MgPd6Au (P4/mmm)

The starting structure is that of MgPd3 (Pm-3m), with half of the Mg replaced by Au in one ordered arrangement.

The geometry is from PBEsol (VASP, 450 eV cutoff) under symmetry constraints. Single-point runs followed with rSCAN (VASP). Values from the machine-learned potential PET-OMAD-S follow a separate relaxation.

Computing times, on virtual CPUs of a shared server
Method | k-points | One run
PBEsol (VASP) | 10×10×5 | 4.7 min on 1 CPU
rSCAN (VASP) | 10×10×5 | 7.4 min on 2 CPUs
PET-OMAD-S | n/a | under 1 s on 1 CPU
One run is the wall time to compute the 8-atom cell from scratch, at fixed geometry with those k-points, plus any analysis of its bands, orbitals and charges, which differs between methods.

The density of states is a broadened average over interpolated bands, and can be 20% or more from the value at the Fermi level itself. The k-mesh alone can make changes of about 3% in the density of states, so its trend here is hardly resolved.

Method | Formation energy (eV/atom) | Volume per atom (Å³) | Bulk modulus (GPa) | Density of states at E_F (states/eV per atom)
PBEsol | −0.260 | 14.99 | n/a | 1.04
PET-OMAD-S | −0.265 | 15.00 | 165 | n/a
rSCAN | n/a | n/a | n/a | 0.95

It has no band gap in PBEsol, and the states at the Fermi level are mainly Pd d.

At 0 K, PET-OMAD-S finds no imaginary vibration in a supercell of 32 atoms.

The crystal is tetragonal (P4/mmm). Its primitive cell in extended XYZ format, in Å:
8
Lattice="0 -2.764 2.764 0 2.764 2.764 -7.8474 0 0" pbc="T T T"
Mg 0 0 0
Pd 0 0 2.764
Pd -1.939 -1.382 1.382
Pd -1.939 1.382 1.382
Pd -3.924 0 2.764
Pd -5.908 -1.382 1.382
Pd -5.908 1.382 1.382
Au -3.924 0 0